Crystal record: Ga6PN5 (Cm)

Ga6PN5 was built from GaP (R-3m) by replacing 83.3% of the P by N in an ordered pattern.

Structure relaxed by PBEsol in our DFT code. Also run on that structure: the hybrid HSE06@PBE (GPAW). Relaxed separately: the machine-learned potential MACE-MPA-0 and r2SCAN (our DFT code).

Computing times, on virtual CPUs of a shared Intel Xeon (Granite Rapids) server
Method | k-points | One run
PBEsol (our DFT code) | 4×4×4 | 95 s on 1 CPU
r2SCAN (our DFT code) | 4×4×4 | 42 s on 1 CPU
HSE06@PBE (GPAW) | 3×3×2 | not given
MACE-MPA-0 | n/a | under 1 s on 1 CPU
One run is the wall time to compute the 12-atom cell from scratch, at fixed geometry with those k-points, plus any analysis of its bands, orbitals and charges, which differs between methods.

The HSE06@PBE k-mesh misses a band edge, which was reached by a step of 0.36 eV along the PBEsol bands. The formation energy's elemental references include orthorhombic P.

Monoclinic, Cm (No. 8), with a = 5.654 Å, b = 9.810 Å, c = 5.934 Å, β = 108.1°
N 4b (0.376, 0.334, 0.130), 2a (0.387, 0, 0.175), 4b (0.289, 0.334, 0.863)
P 2a (0.290, 0, 0.865)
Ga 2a (0.761, 0, 0.280), 4b (0.256, 0.173, 0.279), 2a (0.868, 0, 0.711), 4b (0.426, 0.188, 0.712)

Band gap (eV): PBEsol gives 0.45, HSE06@PBE gives 1.31, r2SCAN gives 0.80
Formation energy (eV/atom): PBEsol gives −0.050, MACE-MPA-0 gives 0.116
Volume per atom (Å³): PBEsol gives 13.04, MACE-MPA-0 gives 13.73, r2SCAN gives 13.13
Bulk modulus (GPa): PBEsol gives 131, MACE-MPA-0 gives 47
Harmonic-mean electron mass (m_e): PBEsol gives 0.193
Harmonic-mean hole mass (m_e): PBEsol gives 0.42
Shear modulus (GPa): PBEsol gives 79, MACE-MPA-0 gives 19

In PBEsol the gap is indirect; the valence edge is mainly N p; the conduction edge is mainly Ga p and N s.

At 0 K, PBEsol finds no imaginary vibration at the zone centre. Its PBEsol energy of mixing from GaP and GaN in the R-3m structure is +42 meV/atom.